Relaxed structures: WIrO4

Films of WIrO4 with (010) faces were cut to different thicknesses. Each has the bulk's composition, and bare surfaces. Indices refer to the conventional cell of the ordered crystal (Cmmm). On the tetragonal axes of the simpler crystal in which W and Ir aren't told apart, (010) is of the type {110}. The in-plane lattice was held at the bulk's, and all atoms relaxed.

The (010) surface of WIrO4 (Cmmm), 6.7 Å film, relaxed in PBEsol (VASP):
12
Lattice="3.0165 0 0 0 6.5394 0 0 0 19.0084" pbc="T T F"
O 0 0 6.497
W 1.508 0 7.725
O 1.508 1.945 7.786
O 1.508 4.594 7.786
Ir 0 3.27 7.873
O 0 0 9.046
O 0 3.27 9.963
Ir 0 0 11.136
O 1.508 1.325 11.222
O 1.508 5.215 11.222
W 1.508 3.27 11.283
O 0 3.27 12.511

The (010) surface of WIrO4 (Cmmm), 10.0 Å film, relaxed in PBEsol (VASP):
18
Lattice="3.0165 0 0 0 6.5394 0 0 0 22.3519" pbc="T T F"
O 0 0 6.614
W 1.508 0 7.799
O 1.508 1.937 7.794
O 1.508 4.602 7.794
Ir 0 3.27 7.858
O 0 0 9.163
O 0 3.27 9.876
Ir 0 0 11.176
O 1.508 1.34 11.176
W 1.508 3.27 11.176
O 1.508 5.199 11.176
O 0 3.27 12.476
O 0 0 13.189
Ir 0 3.27 14.494
W 1.508 0 14.553
O 1.508 1.937 14.558
O 1.508 4.602 14.558
O 0 0 15.738

The (010) surface of WIrO4 (Cmmm), 13.4 Å film, relaxed in PBEsol (VASP):
24
Lattice="3.0165 0 0 0 6.5394 0 0 0 25.6954" pbc="T T F"
O 0 0 6.586
W 1.508 0 7.757
O 1.508 1.938 7.786
O 1.508 4.602 7.786
Ir 0 3.27 7.861
O 0 0 9.118
O 0 3.27 9.928
Ir 0 0 11.141
O 1.508 1.339 11.156
W 1.508 3.27 11.21
O 1.508 5.2 11.156
O 0 3.27 12.56
O 0 0 13.136
W 1.508 0 14.485
O 1.508 1.93 14.539
O 1.508 4.609 14.539
Ir 0 3.27 14.554
O 0 0 15.767
O 0 3.27 16.578
Ir 0 0 17.834
O 1.508 1.332 17.909
W 1.508 3.27 17.938
O 1.508 5.207 17.909
O 0 3.27 19.11
